Relaxed structures: HgZnCdSe3

A uniaxial stress strained HgZnCdSe3 along [010]. Positive strain is tensile. Indices refer to the conventional cell of the ordered crystal (Cc). The atoms and the rest of the lattice relaxed, so that the only stress is the imposed one.

HgZnCdSe3 (Cc), relaxed in r2SCAN+D3(BJ)-ATM:
{"group": "Cc", "cell": {"a": 7.287, "b": 12.698, "c": 7.268, "beta": 109.01}, "sites": [["Cd", "4a", 0.4968, 0.2451, 0.9972], ["Hg", "4a", 0.0014, 0.0853, 0.9981], ["Se", "4a", 0.3536, 0.4147, 0.111], ["Se", "4a", 0.378, 0.2371, 0.6144], ["Se", "4a", 0.3873, 0.0736, 0.1409], ["Zn", "4a", 0.4988, 0.0791, 0.4996]]}

HgZnCdSe3 (Cc), -2% uniaxial strain along [010], relaxed in HSE06:
{"group": "Cc", "cell": {"a": 7.406, "b": 12.507, "c": 7.395, "beta": 109.97}, "sites": [["Cd", "4a", 0.0015, 0.254, 0.5037], ["Hg", "4a", 0.4979, 0.4156, 0.5034], ["Se", "4a", 0.1153, 0.4254, 0.3602], ["Se", "4a", 0.1225, 0.2613, 0.8838], ["Se", "4a", 0.146, 0.0849, 0.3863], ["Zn", "4a", 0.001, 0.4205, 0.0013]]}

HgZnCdSe3 (Cc), -2% uniaxial strain along [010], relaxed in PBEsol:
{"group": "Cc", "cell": {"a": 7.331, "b": 12.392, "c": 7.319, "beta": 109.9}, "sites": [["Cd", "4a", 0.0019, 0.2545, 0.5039], ["Hg", "4a", 0.4975, 0.4152, 0.5036], ["Se", "4a", 0.114, 0.4259, 0.3586], ["Se", "4a", 0.1228, 0.2622, 0.8841], ["Se", "4a", 0.147, 0.0852, 0.3875], ["Zn", "4a", 0.0009, 0.4209, 0.0011]]}

HgZnCdSe3 (Cc), -2% uniaxial strain along [010], relaxed in r2SCAN:
{"group": "Cc", "cell": {"a": 7.385, "b": 12.491, "c": 7.366, "beta": 109.8}, "sites": [["Cd", "4a", 0.002, 0.2545, 0.5041], ["Hg", "4a", 0.4966, 0.4153, 0.5037], ["Se", "4a", 0.1133, 0.4261, 0.3578], ["Se", "4a", 0.123, 0.2624, 0.8846], ["Se", "4a", 0.1481, 0.0852, 0.3881], ["Zn", "4a", 0.0011, 0.4208, 0.0004]]}

HgZnCdSe3 (Cc), -2% uniaxial strain along [010], relaxed in r2SCAN+D3(BJ)-ATM:
{"group": "Cc", "cell": {"a": 7.356, "b": 12.444, "c": 7.336, "beta": 109.8}, "sites": [["Cd", "4a", 0.0024, 0.2545, 0.5042], ["Hg", "4a", 0.4961, 0.4152, 0.504], ["Se", "4a", 0.1132, 0.4261, 0.3573], ["Se", "4a", 0.1233, 0.2623, 0.8848], ["Se", "4a", 0.1481, 0.0851, 0.3883], ["Zn", "4a", 0.0011, 0.4208, 0.0001]]}

HgZnCdSe3 (Cc), -1% uniaxial strain along [010], relaxed in HSE06:
{"group": "Cc", "cell": {"a": 7.373, "b": 12.635, "c": 7.363, "beta": 109.61}, "sites": [["Cd", "4a", 0.0019, 0.2542, 0.5031], ["Hg", "4a", 0.4988, 0.4154, 0.5026], ["Se", "4a", 0.1149, 0.4255, 0.3608], ["Se", "4a", 0.1219, 0.2614, 0.8843], ["Se", "4a", 0.1453, 0.0849, 0.3867], ["Zn", "4a", 0.0012, 0.4205, 0.0012]]}

HgZnCdSe3 (Cc), -1% uniaxial strain along [010], relaxed in PBEsol:
{"group": "Cc", "cell": {"a": 7.298, "b": 12.518, "c": 7.286, "beta": 109.53}, "sites": [["Cd", "4a", 0.0023, 0.2546, 0.5031], ["Hg", "4a", 0.4985, 0.415, 0.5028], ["Se", "4a", 0.1137, 0.426, 0.3593], ["Se", "4a", 0.1222, 0.2624, 0.8845], ["Se", "4a", 0.1463, 0.0852, 0.388], ["Zn", "4a", 0.0011, 0.4209, 0.001]]}

HgZnCdSe3 (Cc), -1% uniaxial strain along [010], relaxed in r2SCAN:
{"group": "Cc", "cell": {"a": 7.351, "b": 12.619, "c": 7.333, "beta": 109.42}, "sites": [["Cd", "4a", 0.0025, 0.2547, 0.5034], ["Hg", "4a", 0.4978, 0.4151, 0.5027], ["Se", "4a", 0.1131, 0.4263, 0.3586], ["Se", "4a", 0.1224, 0.2627, 0.885], ["Se", "4a", 0.1472, 0.0853, 0.3884], ["Zn", "4a", 0.0011, 0.4208, 0.0005]]}

HgZnCdSe3 (Cc), -1% uniaxial strain along [010], relaxed in r2SCAN+D3(BJ)-ATM:
{"group": "Cc", "cell": {"a": 7.322, "b": 12.571, "c": 7.303, "beta": 109.41}, "sites": [["Cd", "4a", 0.0028, 0.2547, 0.5035], ["Hg", "4a", 0.4974, 0.415, 0.5028], ["Se", "4a", 0.113, 0.4263, 0.3583], ["Se", "4a", 0.1227, 0.2627, 0.8852], ["Se", "4a", 0.1472, 0.0852, 0.3886], ["Zn", "4a", 0.0011, 0.4208, 0.0003]]}

HgZnCdSe3 (Cc), +1% uniaxial strain along [010], relaxed in HSE06:
{"group": "Cc", "cell": {"a": 7.307, "b": 12.89, "c": 7.298, "beta": 108.84}, "sites": [["Cd", "4a", 0.4971, 0.2456, 0.9981], ["Hg", "4a", 0.4996, 0.4152, 0.4986], ["Se", "4a", 0.356, 0.415, 0.1124], ["Se", "4a", 0.3792, 0.2386, 0.6149], ["Se", "4a", 0.3857, 0.0744, 0.1381], ["Zn", "4a", 0.4983, 0.0796, 0.4993]]}

HgZnCdSe3 (Cc), +1% uniaxial strain along [010], relaxed in PBEsol:
{"group": "Cc", "cell": {"a": 7.229, "b": 12.771, "c": 7.219, "beta": 108.75}, "sites": [["Cd", "4a", 0.4967, 0.2452, 0.9983], ["Hg", "4a", 0.4999, 0.4145, 0.4981], ["Se", "4a", 0.355, 0.4149, 0.1109], ["Se", "4a", 0.379, 0.2375, 0.6148], ["Se", "4a", 0.3869, 0.0739, 0.1396], ["Zn", "4a", 0.4984, 0.0792, 0.4995]]}

HgZnCdSe3 (Cc), +1% uniaxial strain along [010], relaxed in r2SCAN:
{"group": "Cc", "cell": {"a": 7.282, "b": 12.874, "c": 7.265, "beta": 108.62}, "sites": [["Cd", "4a", 0.4966, 0.245, 0.998], ["Hg", "4a", 0.0002, 0.0853, 0.9988], ["Se", "4a", 0.3543, 0.4146, 0.1107], ["Se", "4a", 0.3788, 0.237, 0.6142], ["Se", "4a", 0.3874, 0.0735, 0.1401], ["Zn", "4a", 0.4986, 0.0792, 0.4996]]}

HgZnCdSe3 (Cc), +1% uniaxial strain along [010], relaxed in r2SCAN+D3(BJ)-ATM:
{"group": "Cc", "cell": {"a": 7.251, "b": 12.825, "c": 7.233, "beta": 108.58}, "sites": [["Cd", "4a", 0.4964, 0.2449, 0.998], ["Hg", "4a", 0.0003, 0.0855, 0.9989], ["Se", "4a", 0.3544, 0.4146, 0.1106], ["Se", "4a", 0.3786, 0.237, 0.614], ["Se", "4a", 0.3875, 0.0735, 0.1402], ["Zn", "4a", 0.4987, 0.0791, 0.4996]]}

HgZnCdSe3 (Cc), +2% uniaxial strain along [010], relaxed in HSE06:
{"group": "Cc", "cell": {"a": 7.274, "b": 13.018, "c": 7.265, "beta": 108.44}, "sites": [["Cd", "4a", 0.4967, 0.2456, 0.9986], ["Hg", "4a", 0.4989, 0.4152, 0.4991], ["Se", "4a", 0.3566, 0.4151, 0.1119], ["Se", "4a", 0.3797, 0.2386, 0.6144], ["Se", "4a", 0.3861, 0.0743, 0.1377], ["Zn", "4a", 0.498, 0.0796, 0.4995]]}

HgZnCdSe3 (Cc), +2% uniaxial strain along [010], relaxed in PBEsol:
{"group": "Cc", "cell": {"a": 7.194, "b": 12.898, "c": 7.184, "beta": 108.33}, "sites": [["Cd", "4a", 0.4963, 0.2451, 0.999], ["Hg", "4a", 0.4993, 0.4143, 0.4983], ["Se", "4a", 0.3556, 0.4149, 0.1103], ["Se", "4a", 0.3795, 0.2375, 0.6144], ["Se", "4a", 0.3872, 0.0739, 0.1393], ["Zn", "4a", 0.498, 0.0793, 0.5]]}

HgZnCdSe3 (Cc), +2% uniaxial strain along [010], relaxed in r2SCAN:
{"group": "Cc", "cell": {"a": 7.246, "b": 13.001, "c": 7.23, "beta": 108.18}, "sites": [["Cd", "4a", 0.4962, 0.2448, 0.9986], ["Hg", "4a", 0.4994, 0.4145, 0.4992], ["Se", "4a", 0.3549, 0.4146, 0.1102], ["Se", "4a", 0.3793, 0.237, 0.6138], ["Se", "4a", 0.3877, 0.0735, 0.1396], ["Zn", "4a", 0.4984, 0.0792, 0.4999]]}

HgZnCdSe3 (Cc), +2% uniaxial strain along [010], relaxed in r2SCAN+D3(BJ)-ATM:
{"group": "Cc", "cell": {"a": 7.215, "b": 12.952, "c": 7.198, "beta": 108.13}, "sites": [["Cd", "4a", 0.4959, 0.2447, 0.9987], ["Hg", "4a", 0.4994, 0.4144, 0.4994], ["Se", "4a", 0.3551, 0.4146, 0.1101], ["Se", "4a", 0.3792, 0.2369, 0.6136], ["Se", "4a", 0.3878, 0.0734, 0.1397], ["Zn", "4a", 0.4985, 0.0791, 0.4998]]}

HgZnCdSe3 (Cc), +2% uniaxial strain along [010], other dimensions held, relaxed in HSE06:
{"group": "Cc", "cell": {"a": 7.341, "b": 13.018, "c": 7.331, "beta": 109.24}, "sites": [["Cd", "4a", 0.4969, 0.2457, 0.9986], ["Hg", "4a", 0.4988, 0.4152, 0.499], ["Se", "4a", 0.3565, 0.4151, 0.112], ["Se", "4a", 0.3797, 0.2387, 0.6146], ["Se", "4a", 0.386, 0.0744, 0.1375], ["Zn", "4a", 0.4981, 0.0797, 0.4996]]}

HgZnCdSe3 (Cc), +2% uniaxial strain along [010], other dimensions held, relaxed in PBEsol:
{"group": "Cc", "cell": {"a": 7.264, "b": 12.898, "c": 7.253, "beta": 109.15}, "sites": [["Cd", "4a", 0.4965, 0.2452, 0.9989], ["Hg", "4a", 0.4992, 0.4145, 0.4984], ["Se", "4a", 0.3555, 0.4149, 0.1106], ["Se", "4a", 0.3795, 0.2376, 0.6145], ["Se", "4a", 0.3872, 0.074, 0.139], ["Zn", "4a", 0.4981, 0.0793, 0.4999]]}

HgZnCdSe3 (Cc), +2% uniaxial strain along [010], other dimensions held, relaxed in r2SCAN:
{"group": "Cc", "cell": {"a": 7.316, "b": 13.001, "c": 7.299, "beta": 109.03}, "sites": [["Cd", "4a", 0.4964, 0.245, 0.9985], ["Hg", "4a", 0.4992, 0.4146, 0.4993], ["Se", "4a", 0.3548, 0.4146, 0.1104], ["Se", "4a", 0.3793, 0.237, 0.6139], ["Se", "4a", 0.3877, 0.0736, 0.1393], ["Zn", "4a", 0.4984, 0.0792, 0.4998]]}

HgZnCdSe3 (Cc), +2% uniaxial strain along [010], other dimensions held, relaxed in r2SCAN+D3(BJ)-ATM:
{"group": "Cc", "cell": {"a": 7.286, "b": 12.952, "c": 7.268, "beta": 109.01}, "sites": [["Cd", "4a", 0.4962, 0.2449, 0.9986], ["Hg", "4a", 0.4993, 0.4145, 0.4995], ["Se", "4a", 0.3549, 0.4146, 0.1103], ["Se", "4a", 0.3792, 0.2369, 0.6137], ["Se", "4a", 0.3878, 0.0735, 0.1393], ["Zn", "4a", 0.4985, 0.0792, 0.4998]]}
